Relaxed structures: BaMgAuGa2

Films of BaMgAuGa2 with (100) faces were cut to different thicknesses. Each has the bulk's composition, and bare surfaces. Indices refer to the conventional cell of the ordered crystal (Imm2). On the tetragonal axes of the simpler crystal in which Ga and Au aren't told apart, (100) is of the type {100}. The in-plane lattice was held at the bulk's, and all atoms relaxed.

BaMgAuGa2 (Imm2), relaxed in PBEsol:
{"group": "Imm2", "cell": {"a": 4.453, "b": 4.579, "c": 11.291}, "sites": [["Au", "2a", 0, 0, 0.38], ["Ba", "2a", 0, 0, 0.9995], ["Ga", "2a", 0, 0, 0.6123], ["Ga", "2b", 0, 0.5, 0.248], ["Mg", "2b", 0, 0.5, 0.7466]]}

BaMgAuGa2 (Imm2), relaxed in r2SCAN+SOC:
{"group": "Imm2", "cell": {"a": 4.469, "b": 4.616, "c": 11.405}, "sites": [["Au", "2a", 0, 0, 0.3794], ["Ba", "2a", 0, 0, 0.9987], ["Ga", "2a", 0, 0, 0.6139], ["Ga", "2b", 0, 0.5, 0.2476], ["Mg", "2b", 0, 0.5, 0.7469]]}

The (100) surface of BaMgAuGa2 (Imm2), 4.5 Å film, relaxed in r2SCAN:
10
Lattice="4.6266 0 0 0 11.4687 0 0 0 15.2268" pbc="T T F"
Mg 0 9.278 5.739
Ba 2.313 4.949 6.328
Ga 2.313 10.693 6.467
Ga 2.313 8.273 7.201
Au 0 7.104 7.35
Au 2.313 1.369 7.877
Ga 0 2.538 8.026
Ga 0 4.959 8.76
Ba 0 10.683 8.899
Mg 2.313 3.544 9.488

The (100) surface of BaMgAuGa2 (Imm2), 4.5 Å film, relaxed in PBEsol:
10
Lattice="4.579 0 0 0 11.2902 0 0 0 15.2268" pbc="T T F"
Mg 0 9.14 5.685
Ba 2.289 4.833 6.379
Ga 2.289 10.557 6.441
Ga 2.289 8.138 7.225
Au 0 7.002 7.345
Au 2.289 1.356 7.882
Ga 0 2.493 8.002
Ga 0 4.912 8.786
Ba 0 10.478 8.847
Mg 2.289 3.494 9.542

The (100) surface of BaMgAuGa2 (Imm2), 4.5 Å film, relaxed in r2SCAN+SOC:
10
Lattice="4.6171 0 0 0 11.4033 0 0 0 15.2268" pbc="T T F"
Mg 0 9.234 5.722
Ba 2.309 4.896 6.316
Ga 2.309 10.656 6.468
Ga 2.309 8.217 7.182
Au 0 7.064 7.319
Au 2.309 1.362 7.908
Ga 0 2.516 8.045
Ga 0 4.954 8.759
Ba 0 10.597 8.91
Mg 2.309 3.532 9.505

The (100) surface of BaMgAuGa2 (Imm2), 6.7 Å film, relaxed in r2SCAN:
15
Lattice="4.6266 0 0 0 11.4687 0 0 0 17.4536" pbc="T T F"
Ba 2.313 5.649 6.471
Au 2.313 1.394 6.617
Mg 0 8.711 6.622
Ga 2.313 10.24 6.634
Ga 0 2.806 6.767
Ba 0 0.041 8.727
Mg 2.313 2.961 8.727
Ga 0 4.522 8.727
Au 0 7.085 8.727
Ga 2.313 8.537 8.727
Ga 0 2.806 10.686
Au 2.313 1.394 10.837
Mg 0 8.711 10.831
Ga 2.313 10.24 10.82
Ba 2.313 5.649 10.983

The (100) surface of BaMgAuGa2 (Imm2), 6.7 Å film, relaxed in PBEsol:
15
Lattice="4.579 0 0 0 11.2902 0 0 0 17.4536" pbc="T T F"
Ba 2.289 5.545 6.5
Au 2.289 1.396 6.59
Mg 0 8.562 6.598
Ga 2.289 10.111 6.648
Ga 0 2.754 6.726
Ba 0 0.04 8.727
Mg 2.289 2.913 8.727
Ga 0 4.44 8.727
Au 0 6.976 8.727
Ga 2.289 8.386 8.727
Ga 0 2.754 10.728
Ga 2.289 10.111 10.805
Au 2.289 1.396 10.864
Mg 0 8.562 10.856
Ba 2.289 5.545 10.953

The (100) surface of BaMgAuGa2 (Imm2), 6.7 Å film, relaxed in r2SCAN+SOC:
15
Lattice="4.6171 0 0 0 11.4033 0 0 0 17.4536" pbc="T T F"
Ba 2.309 5.601 6.464
Au 2.309 1.405 6.599
Mg 0 8.66 6.632
Ga 2.309 10.206 6.629
Ga 0 2.782 6.729
Ba 0 0.05 8.727
Mg 2.309 2.931 8.727
Ga 0 4.477 8.727
Au 0 7.033 8.727
Ga 2.309 8.487 8.727
Ga 0 2.782 10.725
Mg 0 8.66 10.822
Ga 2.309 10.206 10.825
Au 2.309 1.405 10.854
Ba 2.309 5.601 10.989

The (100) surface of BaMgAuGa2 (Imm2), 8.9 Å film, relaxed in r2SCAN:
20
Lattice="4.6266 0 0 0 11.4687 0 0 0 19.6804" pbc="T T F"
Ba 2.313 5.522 6.421
Mg 0 8.781 6.455
Au 2.313 1.459 6.64
Ga 0 2.755 6.619
Ga 2.313 10.301 6.618
Au 0 7.081 8.525
Ga 0 4.409 8.677
Ga 2.313 8.663 8.72
Ba 0 0.075 8.817
Mg 2.313 2.875 8.913
Mg 0 8.609 10.767
Ba 2.313 5.81 10.863
Ga 0 2.929 10.961
Ga 2.313 10.143 11.003
Au 2.313 1.346 11.156
Au 0 7.194 13.041
Ga 0 4.567 13.062
Ga 2.313 8.489 13.061
Mg 2.313 3.047 13.226
Ba 0 11.256 13.26

The (100) surface of BaMgAuGa2 (Imm2), 8.9 Å film, relaxed in PBEsol:
20
Lattice="4.579 0 0 0 11.2902 0 0 0 19.6804" pbc="T T F"
Mg 0 8.622 6.425
Ba 2.289 5.424 6.468
Au 2.289 1.467 6.625
Ga 0 2.728 6.639
Ga 2.289 10.173 6.611
Au 0 6.967 8.522
Ga 0 4.36 8.723
Ga 2.289 8.487 8.702
Ba 0 0.061 8.789
Mg 2.289 2.824 8.927
Mg 0 8.47 10.754
Ba 2.289 5.706 10.892
Ga 0 2.842 10.979
Ga 2.289 10.005 10.957
Au 2.289 1.322 11.159
Ga 2.289 8.373 13.041
Ga 0 4.528 13.069
Au 0 7.112 13.055
Ba 0 11.069 13.212
Mg 2.289 2.977 13.255

The (100) surface of BaMgAuGa2 (Imm2), 8.9 Å film, relaxed in r2SCAN+SOC:
20
Lattice="4.6171 0 0 0 11.4033 0 0 0 19.6804" pbc="T T F"
Ba 2.309 5.48 6.415
Mg 0 8.732 6.451
Au 2.309 1.467 6.629
Ga 0 2.729 6.613
Ga 2.309 10.269 6.601
Au 0 7.042 8.518
Ga 0 4.388 8.681
Ga 2.309 8.602 8.697
Ba 0 0.069 8.817
Mg 2.309 2.846 8.917
Mg 0 8.548 10.764
Ba 2.309 5.771 10.864
Ga 0 2.9 10.983
Ga 2.309 10.09 10.999
Au 2.309 1.34 11.163
Ga 0 4.568 13.08
Au 0 7.169 13.051
Ga 2.309 8.431 13.068
Mg 2.309 3.03 13.23
Ba 0 11.182 13.265
